Computed properties of Rh4InSn6 (I-42m)

The starting structure is a calculated one from the Alexandria database (agm002309634).

Method
r2SCAN: meta-GGA DFT (our DFT code), gave the structure
HSE06: hybrid DFT (our DFT code), at the r2SCAN geometry
PBEsol: plane-wave DFT (our DFT code), relaxed for itself
MACE-MPA-0: machine-learned potential, relaxed for itself

Computing times, on virtual CPUs of a shared AMD EPYC server
Method | k-points | One run
r2SCAN (our DFT code) | 7×7×7 | 2.3 min on 1 CPU
r2SCAN (VASP) | 7×7×7 | not given
PBEsol (our DFT code) | 7×7×7 | 1.8 min on 1 CPU
MS1 (VASP) | 7×7×7 | not given
r2SCAN+SOC (our DFT code) | 7×7×7 | 1.9 min on 4 CPUs
HSE06 (our DFT code) | 7×7×7 | 76 s on 16 CPUs
HISS (our DFT code) | 7×7×7 | 82 s on 16 CPUs
MACE-MPA-0 | n/a | under 1 s on 1 CPU
One run is the wall time to compute the 11-atom cell from scratch, at fixed geometry with those k-points, plus any analysis of its bands, orbitals and charges, which differs between methods.

HSE06 tends to make a metal's bands too wide and its moments too large, so a GGA is often nearer to measurement. The density of states is a broadened average over interpolated bands, and can be 20% or more from the value at the Fermi level itself.

Structure
data_Rh4InSn6
_symmetry_space_group_name_H-M 'I-42m'
_symmetry_Int_Tables_number 121
_cell_length_a 6.897
_cell_length_b 6.897
_cell_length_c 9.736
_cell_angle_alpha 90
_cell_angle_beta 90
_cell_angle_gamma 90
loop_
_atom_site_label
_atom_site_fract_x
_atom_site_fract_y
_atom_site_fract_z
Rh1 0.1869 0.1869 0.4236
In1 0 0 0
Sn1 0 0.5 0
Sn2 0.3418 0.3418 0.2077

Properties
Formation energy (eV/atom): r2SCAN gives −0.395, PBEsol gives −0.425, MACE-MPA-0 gives −0.400
Volume per atom (Å³): r2SCAN gives 21.05, PBEsol gives 20.73, MACE-MPA-0 gives 21.36
Bulk modulus (GPa): PBEsol gives 116, MACE-MPA-0 gives 107
Density of states within 0.4 eV of E_F (states/eV per atom): r2SCAN gives 0.36, HSE06 gives 0.30, PBEsol gives 0.38
Shear modulus (GPa): PBEsol gives 47, MACE-MPA-0 gives 44
Debye temperature from elasticity (K): PBEsol gives 276, MACE-MPA-0 gives 270
Highest phonon at Γ (cm⁻¹): PBEsol gives 244, MACE-MPA-0 gives 223

It has no band gap in r2SCAN, and the states at the Fermi level are mainly Rh d and Sn p. It has none in HSE06 or HISS either.

Stability
At 0 K, PBEsol finds no imaginary vibration at the zone centre.